Relaxed structures: Pd2AgTe4

In Pd2AgTe4, one Ag atom in 8 was replaced by Na or Bi. All runs used one cell of 56 atoms, in which the atoms and the lattice relaxed.

Pd2AgTe4 (Fd-3m), relaxed in r2SCAN (our DFT code):
{"group": "Fd-3m", "origin": 2, "cell": {"a": 11.467}, "sites": [["Ag", "8a", 0.125, 0.125, 0.125], ["Pd", "16d", 0, 0, 0.5], ["Te", "32e", 0.0138, 0.0138, 0.7362]]}

Pd2AgTe4 (Fd-3m), relaxed in PBEsol (VASP):
{"group": "Fd-3m", "origin": 2, "cell": {"a": 11.333}, "sites": [["Ag", "8a", 0.125, 0.125, 0.125], ["Pd", "16d", 0, 0, 0.5], ["Te", "32e", 0.0136, 0.0136, 0.7364]]}

Pd2AgTe4 (Fd-3m), relaxed in SG4 (VASP):
{"group": "Fd-3m", "origin": 2, "cell": {"a": 11.307}, "sites": [["Ag", "8a", 0.125, 0.125, 0.125], ["Pd", "16d", 0, 0, 0.5], ["Te", "32e", 0.0137, 0.0137, 0.7363]]}

Pd2AgTe4 (Fd-3m), relaxed in PBEsol+SOC (our DFT code):
{"group": "Fd-3m", "origin": 2, "cell": {"a": 11.336}, "sites": [["Ag", "8a", 0.125, 0.125, 0.125], ["Pd", "16d", 0, 0, 0.5], ["Te", "32e", 0.0134, 0.0134, 0.7366]]}

Na substituting for Ag in Pd2AgTe4 (Fd-3m), 1 in 8, relaxed in r2SCAN (our DFT code):
{"group": "P-43m", "cell": {"a": 11.504}, "sites": [["Ag", "3d", 0, 0, 0.5], ["Ag", "4e", 0.2498, 0.2498, 0.7502], ["Na", "1b", 0.5, 0.5, 0.5], ["Pd", "4e", 0.1245, 0.1245, 0.1245], ["Pd", "12i", 0.1215, 0.373, 0.373], ["Te", "4e", 0.1113, 0.1113, 0.8887], ["Te", "4e", 0.3536, 0.3536, 0.3536], ["Te", "12i", 0.1125, 0.3898, 0.6102], ["Te", "12i", 0.1365, 0.1365, 0.36]]}

Na substituting for Ag in Pd2AgTe4 (Fd-3m), 1 in 8, relaxed in PBEsol (VASP):
{"group": "P-43m", "cell": {"a": 11.374}, "sites": [["Ag", "3d", 0, 0, 0.5], ["Ag", "4e", 0.2502, 0.2502, 0.7498], ["Na", "1b", 0.5, 0.5, 0.5], ["Pd", "4e", 0.1245, 0.1245, 0.1245], ["Pd", "12i", 0.1208, 0.3728, 0.3728], ["Te", "4e", 0.1115, 0.1115, 0.8885], ["Te", "4e", 0.3527, 0.3527, 0.3527], ["Te", "12i", 0.1132, 0.3901, 0.6099], ["Te", "12i", 0.1363, 0.1363, 0.3599]]}

Na substituting for Ag in Pd2AgTe4 (Fd-3m), 1 in 8, relaxed in SG4 (VASP):
{"group": "P-43m", "cell": {"a": 11.348}, "sites": [["Ag", "3d", 0, 0, 0.5], ["Ag", "4e", 0.2501, 0.2501, 0.7499], ["Na", "1b", 0.5, 0.5, 0.5], ["Pd", "4e", 0.1245, 0.1245, 0.1245], ["Pd", "12i", 0.1206, 0.3727, 0.3727], ["Te", "4e", 0.1114, 0.1114, 0.8886], ["Te", "4e", 0.3526, 0.3526, 0.3526], ["Te", "12i", 0.1132, 0.3902, 0.6098], ["Te", "12i", 0.1363, 0.1363, 0.3599]]}

Na substituting for Ag in Pd2AgTe4 (Fd-3m), 1 in 8, relaxed in PBEsol+SOC (our DFT code):
{"group": "P-43m", "cell": {"a": 11.376}, "sites": [["Ag", "3d", 0, 0, 0.5], ["Ag", "4e", 0.2502, 0.2502, 0.7498], ["Na", "1b", 0.5, 0.5, 0.5], ["Pd", "4e", 0.1246, 0.1246, 0.1246], ["Pd", "12i", 0.1208, 0.3728, 0.3728], ["Te", "4e", 0.1117, 0.1117, 0.8883], ["Te", "4e", 0.3529, 0.3529, 0.3529], ["Te", "12i", 0.1133, 0.3898, 0.6102], ["Te", "12i", 0.1361, 0.1361, 0.3602]]}

Bi substituting for Ag in Pd2AgTe4 (Fd-3m), 1 in 8, relaxed in r2SCAN (our DFT code):
{"group": "P-43m", "cell": {"a": 11.529}, "sites": [["Ag", "3d", 0, 0, 0.5], ["Ag", "4e", 0.2495, 0.2495, 0.7505], ["Bi", "1b", 0.5, 0.5, 0.5], ["Pd", "4e", 0.1246, 0.1246, 0.1246], ["Pd", "12i", 0.1202, 0.3738, 0.3738], ["Te", "4e", 0.1108, 0.1108, 0.8892], ["Te", "4e", 0.3519, 0.3519, 0.3519], ["Te", "12i", 0.1131, 0.3894, 0.6106], ["Te", "12i", 0.1374, 0.1374, 0.3604]]}

Bi substituting for Ag in Pd2AgTe4 (Fd-3m), 1 in 8, relaxed in PBEsol (VASP):
{"group": "P-43m", "cell": {"a": 11.398}, "sites": [["Ag", "3d", 0, 0, 0.5], ["Ag", "4e", 0.2498, 0.2498, 0.7502], ["Bi", "1b", 0.5, 0.5, 0.5], ["Pd", "4e", 0.1245, 0.1245, 0.1245], ["Pd", "12i", 0.1197, 0.3736, 0.3736], ["Te", "4e", 0.111, 0.111, 0.889], ["Te", "4e", 0.3509, 0.3509, 0.3509], ["Te", "12i", 0.1135, 0.3897, 0.6103], ["Te", "12i", 0.1371, 0.1371, 0.3603]]}

Bi substituting for Ag in Pd2AgTe4 (Fd-3m), 1 in 8, relaxed in SG4 (VASP):
{"group": "P-43m", "cell": {"a": 11.371}, "sites": [["Ag", "3d", 0, 0, 0.5], ["Ag", "4e", 0.2497, 0.2497, 0.7503], ["Bi", "1b", 0.5, 0.5, 0.5], ["Pd", "4e", 0.1246, 0.1246, 0.1246], ["Pd", "12i", 0.1196, 0.3736, 0.3736], ["Te", "4e", 0.1109, 0.1109, 0.8891], ["Te", "4e", 0.3508, 0.3508, 0.3508], ["Te", "12i", 0.1136, 0.3898, 0.6102], ["Te", "12i", 0.1371, 0.1371, 0.3602]]}

Bi substituting for Ag in Pd2AgTe4 (Fd-3m), 1 in 8, relaxed in PBEsol+SOC (our DFT code):
{"group": "P-43m", "cell": {"a": 11.403}, "sites": [["Ag", "3d", 0, 0, 0.5], ["Ag", "4e", 0.2497, 0.2497, 0.7503], ["Bi", "1b", 0.5, 0.5, 0.5], ["Pd", "4e", 0.1244, 0.1244, 0.1244], ["Pd", "12i", 0.1191, 0.3732, 0.3732], ["Te", "4e", 0.1112, 0.1112, 0.8888], ["Te", "4e", 0.35, 0.35, 0.35], ["Te", "12i", 0.114, 0.3896, 0.6104], ["Te", "12i", 0.1366, 0.1366, 0.3603]]}
